Relaxed structures: Si2C

Films of Si2C were cut with (010) or (110) faces. Each has the bulk's composition, and bare surfaces. The in-plane lattice was held at the bulk's, and all atoms relaxed.

The (010) surface of Si2C (P2/m), 7.7 Å film, relaxed in r2SCAN (VASP):
30
Lattice="10.7242 0.004 0 -0.0802 4.6067 0 0 0 19.1718" pbc="T T F"
C 4.697 0.206 6.65
C 5.947 4.405 6.65
Si 7.585 0.762 6.663
Si 3.059 3.848 6.663
Si 1.094 0.345 6.899
Si 9.55 4.266 6.899
Si 4.463 1.51 7.989
Si 6.181 3.101 7.989
C 7.615 1.955 8.097
C 3.029 2.656 8.097
Si 1.202 2.231 8.223
Si 9.442 2.38 8.223
Si 1.143 0.142 9.586
C 4.692 0.411 9.586
Si 7.475 0.81 9.586
Si 3.169 3.801 9.586
C 5.952 4.2 9.586
Si 9.502 4.469 9.586
Si 1.202 2.231 10.949
Si 9.442 2.38 10.949
C 7.615 1.955 11.075
C 3.029 2.656 11.075
Si 4.463 1.51 11.183
Si 6.181 3.101 11.183
Si 1.094 0.345 12.273
Si 9.55 4.266 12.273
C 4.697 0.206 12.522
Si 7.585 0.762 12.509
Si 3.059 3.848 12.509
C 5.947 4.405 12.522

The (010) surface of Si2C (P2/m), 7.7 Å film, relaxed in PBEsol (GPAW):
30
Lattice="10.8397 -0.0003 0 -0.0829 4.5675 0 0 0 19.1718" pbc="T T F"
C 4.759 0.205 6.621
C 5.998 4.362 6.621
Si 7.659 0.731 6.665
Si 3.098 3.837 6.665
Si 1.113 0.324 6.951
Si 9.644 4.244 6.951
Si 4.508 1.492 7.987
Si 6.249 3.076 7.987
C 7.687 1.931 8.099
C 3.07 2.636 8.099
Si 1.207 2.31 8.19
Si 9.55 2.257 8.19
Si 1.155 0.188 9.586
C 4.766 0.409 9.586
Si 7.555 0.774 9.586
Si 3.202 3.793 9.586
C 5.991 4.158 9.586
Si 9.602 4.379 9.586
Si 1.207 2.31 10.982
Si 9.55 2.257 10.982
C 7.687 1.931 11.073
C 3.07 2.636 11.073
Si 4.508 1.492 11.185
Si 6.249 3.076 11.185
Si 1.113 0.324 12.221
Si 9.644 4.244 12.221
Si 7.659 0.731 12.506
Si 3.098 3.837 12.506
C 4.759 0.205 12.551
C 5.998 4.362 12.551

The (110) surface of Si2C (P2/m), 7.7 Å film, relaxed in r2SCAN (VASP):
36
Lattice="10.7242 0.0033 0 -0.0802 5.5617 0 0 0 19.0642" pbc="T T F"
Si 7.566 2.894 6.394
C 5.974 1.893 6.458
C 4.685 2.357 6.704
C 2.889 5.027 6.766
Si 9.509 1.88 7.013
Si 6.264 0.133 7.092
Si 3.206 1.237 7.166
Si 1.057 2.224 7.232
Si 1.227 4.502 7.207
C 7.68 4.563 7.211
Si 4.394 4.119 7.316
Si 9.507 5.184 7.474
C 3.123 1.172 9.071
Si 7.537 4.143 9.131
Si 6.346 1.275 9.193
Si 1.289 0.771 9.322
Si 9.622 3.095 9.264
C 4.658 3.853 9.348
Si 9.518 0.644 9.742
C 6.068 3.124 9.717
Si 1.104 3.882 9.8
Si 4.461 0.141 9.872
Si 3.19 2.834 9.934
C 7.683 0.243 9.993
Si 1.219 1.794 11.59
Si 6.332 2.858 11.748
Si 9.669 4.753 11.832
Si 7.601 0.179 11.898
C 3.047 2.414 11.853
Si 9.499 2.476 11.857
Si 4.543 1.283 11.972
Si 1.217 5.097 12.051
C 7.837 1.951 12.298
C 6.041 4.621 12.361
C 4.753 5.085 12.606
Si 3.161 4.084 12.67

The (110) surface of Si2C (P2/m), 7.7 Å film, relaxed in PBEsol (GPAW):
36
Lattice="10.8397 -0.0002 0 -0.0829 5.5124 0 0 0 19.0642" pbc="T T F"
C 6.026 1.843 6.476
Si 7.631 2.806 6.525
C 4.735 2.299 6.717
C 2.922 4.936 6.769
Si 9.633 1.845 7.012
Si 6.313 0.086 7.104
Si 3.248 1.199 7.165
Si 1.082 2.177 7.236
Si 1.242 4.471 7.25
C 7.76 4.521 7.22
Si 4.433 4.051 7.337
Si 9.614 5.084 7.479
C 3.138 1.139 9.072
Si 7.615 4.104 9.139
Si 6.424 1.275 9.192
Si 9.729 3.079 9.229
Si 1.28 0.775 9.31
C 4.728 3.799 9.353
C 6.112 3.113 9.711
Si 9.642 0.624 9.754
Si 1.11 3.833 9.835
Si 4.498 0.124 9.872
Si 3.224 2.808 9.925
C 7.784 0.261 9.992
Si 1.226 1.827 11.585
Si 6.407 2.861 11.727
C 3.079 2.391 11.844
Si 9.597 2.441 11.815
Si 9.757 4.735 11.828
Si 7.675 0.2 11.899
Si 4.61 1.314 11.96
Si 1.206 5.067 12.053
C 7.917 1.975 12.295
C 6.104 4.612 12.347
Si 3.208 4.106 12.539
C 4.814 5.069 12.588
